Monoclinic Nb2Ta3WP6 from first principles

Nb2Ta3WP6 was modelled from NbMo2P3 (Amm2; itself made from MoP by substitution) by replacing Mo by Ta, then replacing 25% of the Ta by W in an ordered pattern.

The geometry is from PBE (VASP, 450 eV cutoff) under symmetry constraints. Values from the machine-learned potential PET-OMAD-S follow a separate relaxation.

Computing times, on virtual CPUs of a shared server
Method | k-points | One run
PBE (VASP) | 7×7×4 | 3.5 min on 2 CPUs
PET-OMAD-S | n/a | under 1 s on 1 CPU
One run is the wall time to compute the 12-atom cell from scratch, at fixed geometry with those k-points, plus any analysis of its bands, orbitals and charges, which differs between methods.

The density of states is a broadened average over interpolated bands, and can be 20% or more from the value at the Fermi level itself. The formation energy's elemental references include orthorhombic P.

data_Nb2Ta3WP6
_symmetry_space_group_name_H-M 'Cm'
_symmetry_Int_Tables_number 8
_cell_length_a 6.62
_cell_length_b 6.612
_cell_length_c 8.77
_cell_angle_alpha 90
_cell_angle_beta 100.88
_cell_angle_gamma 90
loop_
_atom_site_label
_atom_site_fract_x
_atom_site_fract_y
_atom_site_fract_z
P1 0.055 0.2478 0.2202
P2 0.3887 0.25 0.5549
P3 0.2228 0.2499 0.8911
Nb1 0.1678 0 0.6684
Nb2 0.6665 0 0.6687
W1 0.0003 0 0.0013
Ta1 0.5001 0 0.0002
Ta2 0.833 0 0.3312
Ta3 0.3326 0 0.3311

Formation energy (eV/atom): PBE gives −0.895, PET-OMAD-S gives −0.962
Volume per atom (Å³): PBE gives 15.71, PET-OMAD-S gives 15.25
Bulk modulus (GPa): PET-OMAD-S gives 197
Density of states within 0.4 eV of E_F (states/eV per atom): PBE gives 0.24

It has no band gap in PBE, and the states at the Fermi level are mainly Ta d and Nb d.

At 0 K, PET-OMAD-S finds no imaginary vibration in a supercell of 48 atoms. Its PBE energy of mixing from NbTa2P3 and NbW2P3 in the Amm2 structure is −10 meV/atom.